Relaxed structures: WSe2

One point defect at a time was put into a sheet of WSe2: Se vacancy; Se-on-W antisite. The perfect cell has 36 atoms. Its lattice was held, and the atoms relaxed.

A neutral Se vacancy in a sheet of WSe2, 36-atom cell, relaxed in PBEsol (GPAW):
35
Lattice="9.8095 5.6635 0 -9.8095 5.6635 0 0 0 16.3362" pbc="T T F"
Se -3.172 1.88 6.509
Se 3.172 1.88 6.509
Se -1.579 4.638 6.509
Se 1.579 4.638 6.509
Se -4.883 4.707 6.48
Se 4.883 4.707 6.48
Se -8.217 4.809 6.509
Se 8.217 4.809 6.509
Se -3.27 7.551 6.466
Se 0 7.577 6.48
Se 3.27 7.551 6.466
W -6.543 3.785 8.141
W 6.543 3.785 8.141
W -4.914 6.606 8.141
W -1.629 6.6 8.141
W 1.629 6.6 8.141
W 4.914 6.606 8.141
W -1.532 1.003 8.227
W 1.532 1.003 8.227
W 0 3.657 8.227
W -3.241 3.759 8.17
W 3.241 3.759 8.17
W 0 9.473 8.17
Se -8.162 4.743 9.841
Se -4.904 4.719 9.814
Se -1.609 4.719 9.841
Se 1.609 4.719 9.841
Se 4.904 4.719 9.814
Se 8.162 4.743 9.841
Se -6.553 7.529 9.841
Se 6.553 7.529 9.841
Se -3.27 7.551 9.807
Se 0 7.552 9.814
Se 3.27 7.551 9.807
Se 0 1.888 9.994

A neutral Se-on-W antisite in a sheet of WSe2, 36-atom cell, relaxed in PBEsol (GPAW):
36
Lattice="9.8095 5.6635 0 -9.8095 5.6635 0 0 0 16.3362" pbc="T T F"
Se -3.333 1.93 6.488
Se 3.377 2.035 6.451
Se -4.958 4.748 6.505
Se -1.705 4.749 6.488
Se 1.593 4.708 6.512
Se 4.925 4.769 6.482
Se 8.161 4.758 6.512
Se -0.035 7.505 6.482
Se 3.239 7.518 6.483
Se -3.258 7.591 6.483
Se 1.559 10.213 6.451
Se -0.065 1.922 6.556
W -1.707 1.006 8.177
W -3.322 3.803 8.177
W -0.092 3.803 8.177
W 6.531 3.805 8.177
W 3.296 3.881 8.177
Se -7.565 6.253 8.177
W -1.671 6.619 8.177
W 1.603 6.596 8.177
W 4.874 6.629 8.177
W -4.856 6.672 8.177
W -0.08 9.36 8.177
W 3.236 9.36 8.177
Se -0.065 1.922 9.797
Se -4.958 4.748 9.849
Se 1.593 4.708 9.842
Se 8.161 4.758 9.842
Se -3.333 1.93 9.866
Se 3.377 2.035 9.903
Se -1.705 4.749 9.866
Se 4.925 4.769 9.872
Se -0.035 7.505 9.872
Se 3.239 7.518 9.871
Se -3.258 7.591 9.871
Se 1.559 10.213 9.903
